Relaxed structures: V2O3

Films of V2O3 with (10-11) faces were cut to different thicknesses. Each has the bulk's composition, and bare surfaces. The in-plane lattice was held at the bulk's, and all atoms relaxed.

The (10-11) surface of V2O3 (R-3c), 4.0 Å film, spin-polarized, relaxed in r2SCAN:
10
Lattice="4.9734 0 0 -2.4867 4.8855 0 0 0 16.3692" pbc="T T F"
O 0.102 0.936 6.212
O 2.446 3.02 7.149
V 3.774 1.715 7.173
V -1.681 4.713 7.43
O 2.631 0.265 7.725
O -0.145 2.338 8.644
V 1.681 2.776 8.939
V 3.686 0.888 9.197
O 2.528 4.469 9.22
O 2.384 1.667 10.157

The (10-11) surface of V2O3 (R-3c), 4.0 Å film, spin-polarized, relaxed in PBEsol (doubtful):
10
Lattice="4.7744 0 0 -2.3872 4.9392 0 0 0 16.3692" pbc="T T F"
O 0.139 0.778 6.269
O 2.263 2.986 7.069
V 3.669 1.737 7.169
V -1.655 4.621 7.518
O 2.499 0.253 7.736
O -0.112 2.378 8.633
V 1.655 2.949 8.851
V 3.493 0.895 9.2
O 2.512 4.584 9.3
O 2.248 1.853 10.1

The (10-11) surface of V2O3 (R-3c), 6.0 Å film, spin-polarized, relaxed in r2SCAN:
15
Lattice="4.9734 0 0 -2.4867 4.8855 0 0 0 18.3545" pbc="T T F"
O 0.213 1.024 6.173
V 3.724 1.73 6.975
O 2.553 3.181 6.98
V -1.478 4.794 7.351
O 2.868 0.264 7.839
O -0.339 2.318 8.468
V 1.273 3.39 8.609
O -2.218 4.68 9.177
V 3.76 1.086 9.746
O 2.147 2.158 9.886
O 0.382 4.211 10.515
V -1.478 4.566 11.004
O 0.066 1.294 11.374
V 1.237 2.745 11.379
O 2.7 3.452 12.181

The (10-11) surface of V2O3 (R-3c), 6.0 Å film, spin-polarized, relaxed in PBEsol:
15
Lattice="4.7744 0 0 -2.3872 4.9392 0 0 0 18.3545" pbc="T T F"
O 0.247 0.963 6.18
V 3.581 1.729 6.996
O 2.362 3.176 7.035
V -1.428 4.765 7.331
O 2.755 0.216 7.848
O -0.306 2.334 8.499
V 1.231 3.438 8.63
O -2.09 4.732 9.177
V 3.618 1.086 9.725
O 2.081 2.191 9.855
O 0.368 4.308 10.506
V -1.428 4.699 11.023
O -0.026 1.349 11.319
V 1.194 2.796 11.359
O 2.634 3.561 12.174

The (10-11) surface of V2O3 (R-3c), 7.9 Å film, spin-polarized, relaxed in r2SCAN (doubtful):
20
Lattice="4.9734 0 0 -2.4867 4.8855 0 0 0 20.3397" pbc="T T F"
O 0.141 0.925 6.264
O 2.477 3.038 6.929
V 3.716 1.674 7.072
V -1.533 4.601 7.381
O 2.794 0.199 7.757
O -0.42 2.509 8.462
V 1.269 3.444 8.682
O -2.202 4.764 9.126
V 3.645 1.092 9.563
O 2.001 2.069 9.942
O 0.486 4.279 10.398
V 1.328 0.37 10.777
O -0.285 1.584 11.213
V 1.218 2.904 11.657
O 2.907 3.839 11.878
O 2.179 1.262 12.583
V 4.019 1.747 12.958
V -1.23 4.674 13.268
O 0.01 3.309 13.41
O -0.141 0.537 14.075

The (10-11) surface of V2O3 (R-3c), 7.9 Å film, spin-polarized, relaxed in PBEsol (doubtful):
20
Lattice="4.7744 0 0 -2.3872 4.9392 0 0 0 20.3397" pbc="T T F"
O -0.093 0.74 6.215
O 2.178 3.001 7.149
V 3.412 1.567 7.171
V -1.846 4.662 7.522
O 2.395 0.1 7.851
O -0.321 2.39 8.417
V 1.199 3.498 8.798
V 3.534 0.97 9.361
O -2.1 4.711 9.385
O 2.011 2.088 9.914
O 0.376 4.329 10.426
V 1.24 0.508 10.978
O -0.287 1.706 10.954
V 1.188 2.919 11.541
O 2.708 4.027 11.923
O 2.379 1.378 12.489
V -0.541 1.756 12.818
O 0.209 3.416 13.191
V -1.025 4.85 13.168
O 0.093 0.738 14.125
